Relaxed structures: Sn3Si7

One point defect at a time was put into Sn3Si7: Si vacancy (site 1 of 7); Sn vacancy (site 1 of 3); Sn vacancy (site 2 of 3). The perfect cell has 30 atoms. Its lattice was held, and the atoms relaxed.

Sn3Si7 (Imm2), relaxed in PBEsol:
{"group": "Imm2", "cell": {"a": 4.019, "b": 4.095, "c": 28.942}, "sites": [["Si", "2a", 0, 0, 0.1421], ["Si", "2a", 0, 0, 0.5536], ["Si", "2a", 0, 0, 0.9652], ["Si", "2b", 0, 0.5, 0.0984], ["Si", "2b", 0, 0.5, 0.2947], ["Si", "2b", 0, 0.5, 0.5098], ["Si", "2b", 0, 0.5, 0.6867], ["Sn", "2a", 0, 0, 0.3471], ["Sn", "2a", 0, 0, 0.7402], ["Sn", "2b", 0, 0.5, 0.9122]]}

A neutral Si vacancy (site 1 of 7) in Sn3Si7 (Imm2), 30-atom cell, relaxed in r2SCAN:
29
Lattice="4.0911 4.0472 0 4.0911 -8.0944 0 -2.0455 -2.0236 -14.5384" pbc="T T T"
Si 0.024 -4.047 -14.17
Si 4.067 -4.047 -14.17
Si 0 0 -14.199
Si 2.027 -8.078 -12.896
Si 2.064 -0.016 -12.896
Si 2.046 -4.047 -12.771
Si 2.046 2.024 -11.652
Si 2.075 -6.131 -11.493
Si 2.016 -1.964 -11.493
Si 4.136 -6.084 -10.321
Si -0.045 -2.01 -10.321
Si 4.17 -3.887 -9.417
Si 4.012 -0.16 -9.417
Si 0 0 -9.041
Sn 2.046 -4.047 -7.839
Sn 6.046 -4.031 -7.604
Sn 2.136 -0.017 -7.604
Si 2.049 -6.006 -6.073
Si 2.042 -2.088 -6.073
Si 2.046 2.024 -6.007
Sn 4.074 -6.071 -4.492
Sn 4.091 -2.024 -4.522
Sn 4.108 2.024 -4.492
Sn 4.093 -4.041 -2.545
Sn 0 0 -2.536
Sn 4.089 -0.006 -2.545
Si 2.046 -4.047 -0.963
Si 6.131 -4.041 -0.964
Si 2.051 -0.006 -0.964

A neutral Si vacancy (site 1 of 7) in Sn3Si7 (Imm2), 30-atom cell, relaxed in PBEsol:
29
Lattice="4.0952 4.0188 0 4.0952 -8.0377 0 -2.0476 -2.0094 -14.4712" pbc="T T T"
Si 0.035 -4.013 -14.055
Si 4.06 -4.024 -14.055
Si 0 0 -14.066
Si 2.016 -7.993 -12.786
Si 2.079 -0.045 -12.786
Si 2.048 -4.019 -12.647
Si 2.048 2.009 -11.582
Si 1.963 -6.073 -11.317
Si 2.133 -1.964 -11.317
Si 4.118 -6.006 -10.272
Si -0.023 -2.032 -10.272
Si 4.151 -3.699 -9.554
Si 4.04 -0.32 -9.554
Si 0 0 -9.004
Sn 2.048 -4.019 -7.881
Sn 5.988 -3.974 -7.638
Sn 2.202 -0.045 -7.638
Si 2.046 -5.946 -6.072
Si 2.05 -2.091 -6.072
Si 2.048 2.009 -6.051
Sn 4.088 -6.048 -4.508
Sn 4.095 -2.009 -4.509
Sn 4.103 2.029 -4.508
Sn 4.101 -4.032 -2.509
Sn 0 0 -2.493
Sn 4.09 0.013 -2.509
Si 2.048 -4.019 -0.925
Si 6.139 -4.02 -0.921
Si 2.051 0.001 -0.921

A neutral Sn vacancy (site 1 of 3) in Sn3Si7 (Imm2), 30-atom cell, relaxed in r2SCAN:
29
Lattice="4.0911 4.0472 0 4.0911 -8.0944 0 -2.0455 -2.0236 -14.5384" pbc="T T T"
Si 4.132 -8.016 -14.192
Si -0.011 -3.964 -14.151
Si 4.174 -3.982 -14.147
Si 2.086 -3.972 -12.862
Si 2.073 0.088 -12.852
Si 2.108 -8.037 -12.848
Si 2.086 -6.013 -11.538
Si 6.2 -6.002 -11.529
Si 2.111 -1.931 -11.544
Si 4.142 -6.009 -10.257
Si 4.142 -1.951 -10.182
Si 0.085 -1.946 -10.246
Si 4.155 -8.021 -8.952
Si 4.053 -4.046 -8.907
Si 0.182 -3.912 -8.896
Si 2.127 -4.05 -7.516
Sn 6.172 -3.943 -7.383
Sn 2.147 0.14 -7.404
Si 1.708 -5.835 -6.014
Sn 2.754 -2.105 -5.85
Si 6.182 -5.96 -5.774
Sn 3.899 -5.755 -4.354
Sn 4.295 1.842 -4.267
Sn 4.108 -8.01 -2.533
Sn 4.082 -3.49 -2.495
Sn 4.134 -0.428 -2.466
Si 6.149 -3.954 -0.953
Si 2.074 -3.975 -0.9
Si 2.077 0.063 -0.946

A neutral Sn vacancy (site 1 of 3) in Sn3Si7 (Imm2), 30-atom cell, relaxed in PBEsol:
29
Lattice="4.0952 4.0188 0 4.0952 -8.0377 0 -2.0476 -2.0094 -14.4712" pbc="T T T"
Si 4.133 -7.959 -14.132
Si 4.175 -3.952 -14.091
Si -0.01 -3.934 -14.092
Si 2.109 -7.98 -12.796
Si 2.087 -3.943 -12.812
Si 2.072 0.088 -12.8
Si 2.087 -5.968 -11.481
Si 6.206 -5.96 -11.473
Si 2.114 -1.917 -11.488
Si 4.147 -5.966 -10.208
Si 0.081 -1.936 -10.198
Si 4.147 -1.933 -10.13
Si 4.161 -7.967 -8.9
Si 4.052 -4.01 -8.856
Si 0.186 -3.885 -8.837
Si 2.133 -4.011 -7.458
Sn 6.176 -3.9 -7.341
Sn 2.149 0.105 -7.349
Si 1.695 -5.779 -5.946
Sn 2.818 -2.109 -5.751
Si 6.184 -5.921 -5.746
Sn 3.9 -5.718 -4.347
Sn 0.21 -2.19 -4.282
Sn 4.109 -7.96 -2.53
Sn 4.079 -3.456 -2.513
Sn 4.132 -0.43 -2.489
Si 6.145 -3.926 -0.964
Si 2.08 0.064 -0.957
Si 2.069 -3.945 -0.918

A neutral Sn vacancy (site 2 of 3) in Sn3Si7 (Imm2), 30-atom cell, relaxed in r2SCAN:
29
Lattice="4.0911 4.0472 0 4.0911 -8.0944 0 -2.0455 -2.0236 -14.5384" pbc="T T T"
Si -0.042 -4.046 -14.296
Si 4.133 -4.048 -14.296
Si 0 0 -14.33
Si 2.059 -8.105 -12.992
Si 2.046 -4.047 -13.005
Si 2.032 0.011 -12.992
Si 2.049 -6.08 -11.678
Si 2.042 -2.015 -11.678
Si 2.046 2.024 -11.682
Si 4.103 -6.091 -10.376
Si -0.012 -2.003 -10.376
Si 4.091 -2.024 -10.35
Si 4.095 -4.1 -9.082
Si 4.088 0.052 -9.082
Si 0 0 -9.033
Sn 2.046 -4.047 -7.492
Sn 6.109 -4.01 -7.454
Sn 2.073 -0.037 -7.454
Si 2.617 -2.064 -5.914
Si 5.565 -1.983 -5.914
Si 2.046 2.024 -5.899
Sn 3.84 -5.857 -4.451
Sn 0.251 -2.237 -4.451
Sn 4.06 -3.558 -2.644
Sn 4.122 -0.489 -2.644
Sn 0 0 -2.65
Si 2.046 -4.047 -1.052
Si 6.115 -4.034 -1.089
Si 2.067 -0.013 -1.089

A neutral Sn vacancy (site 2 of 3) in Sn3Si7 (Imm2), 30-atom cell, relaxed in PBEsol:
29
Lattice="4.0952 4.0188 0 4.0952 -8.0377 0 -2.0476 -2.0094 -14.4712" pbc="T T T"
Si 0 0 -14.273
Si -0.039 -4.02 -14.245
Si 4.134 -4.018 -14.245
Si 2.048 -4.019 -12.956
Si 2.061 -8.049 -12.943
Si 2.035 0.011 -12.943
Si 2.052 -6.038 -11.621
Si 2.044 -1.999 -11.621
Si 2.048 2.009 -11.626
Si 4.109 -6.05 -10.324
Si -0.014 -1.987 -10.324
Si 4.095 -2.009 -10.295
Si 4.089 -4.069 -9.019
Si 0 0 -8.972
Si 4.101 0.05 -9.019
Sn 2.048 -4.019 -7.407
Sn 6.11 -3.95 -7.398
Sn 2.081 -0.068 -7.398
Si 2.048 2.009 -5.868
Si 2.694 -2.054 -5.807
Si 5.497 -1.965 -5.807
Sn 3.829 -5.826 -4.465
Sn 0.266 -2.212 -4.465
Sn 4.065 -3.525 -2.686
Sn 4.126 -0.494 -2.686
Sn 0 0 -2.644
Si 2.048 -4.019 -1.084
Si 6.109 -4.006 -1.106
Si 2.082 -0.013 -1.106
